Relaxed structures: Ti2Ni2GeSi

Films of Ti2Ni2GeSi with (100) faces were cut to different thicknesses. Each has the bulk's composition, and bare surfaces. Indices refer to the conventional cell of the ordered crystal (Pmn21). The in-plane lattice was held at the bulk's, and all atoms relaxed.

Ti2Ni2GeSi (Pmn21), relaxed in LDA (VASP):
{"group": "Pmn2_1", "cell": {"a": 3.634, "b": 6.096, "c": 6.952}, "sites": [["Ge", "2a", 0, 0.0102, 0.8781], ["Ni", "2a", 0, 0.3971, 0.9404], ["Ni", "2a", 0, 0.8812, 0.5598], ["Si", "2a", 0, 0.5125, 0.6212], ["Ti", "2a", 0, 0.2778, 0.3159], ["Ti", "2a", 0, 0.7705, 0.1847]]}

The (100) surface of Ti2Ni2GeSi (Pmn21), 3.6 Å film, relaxed in LDA (VASP):
12
Lattice="6.0959 0 0 0 6.9519 0 0 0 14.8171" pbc="T T F"
Ge 0.038 0.313 6.152
Si 2.76 3.249 6.4
Ti 5.005 4.662 6.373
Ni 0.539 2.796 6.527
Ni 2.348 0.994 6.672
Ti 1.547 5.365 7.256
Ti 4.549 1.889 7.561
Ni 3.748 4.47 8.145
Ni 5.557 6.272 8.29
Ti 1.091 1.187 8.444
Si 3.336 6.725 8.418
Ge 6.058 3.789 8.665

The (100) surface of Ti2Ni2GeSi (Pmn21), 5.5 Å film, relaxed in LDA (VASP):
18
Lattice="6.0959 0 0 0 6.9519 0 0 0 16.6341" pbc="T T F"
Ge 5.722 0.528 6.235
Si 2.932 2.982 6.359
Ni 3.318 0.686 6.501
Ni 0.669 2.661 6.499
Ti 4.606 4.984 6.627
Ti 1.583 5.539 6.624
Ti 1.517 1.376 8.317
Ti 4.57 2.068 8.317
Ge 0.243 4.042 8.317
Ni 2.663 4.085 8.317
Si 3.335 6.365 8.317
Ni 5.79 6.393 8.317
Ti 4.606 4.984 10.007
Ti 1.583 5.539 10.01
Ni 3.318 0.686 10.133
Ni 0.669 2.661 10.135
Si 2.932 2.982 10.275
Ge 5.722 0.528 10.399

The (100) surface of Ti2Ni2GeSi (Pmn21), 7.3 Å film, relaxed in LDA (VASP):
24
Lattice="6.0959 0 0 0 6.9519 0 0 0 18.4512" pbc="T T F"
Ge 6.01 0.575 6.259
Si 2.95 2.89 6.352
Ti 4.484 5.016 6.536
Ni 0.671 2.87 6.65
Ti 1.508 5.418 6.554
Ni 3.65 0.6 6.673
Ti 1.661 1.316 8.179
Ti 4.68 2.147 8.194
Ge 0.046 4.3 8.339
Ni 5.399 6.514 8.326
Ni 2.446 3.931 8.35
Si 3.118 6.133 8.352
Ni 3.65 0.456 10.101
Ge 6.05 0.824 10.112
Si 2.978 2.657 10.1
Ni 0.697 3.038 10.126
Ti 4.435 4.792 10.272
Ti 1.416 5.623 10.258
Ni 2.446 4.076 11.778
Ni 5.425 6.346 11.802
Ti 1.612 1.54 11.915
Ti 4.588 1.942 11.897
Si 3.146 6.366 12.099
Ge 0.086 4.051 12.193
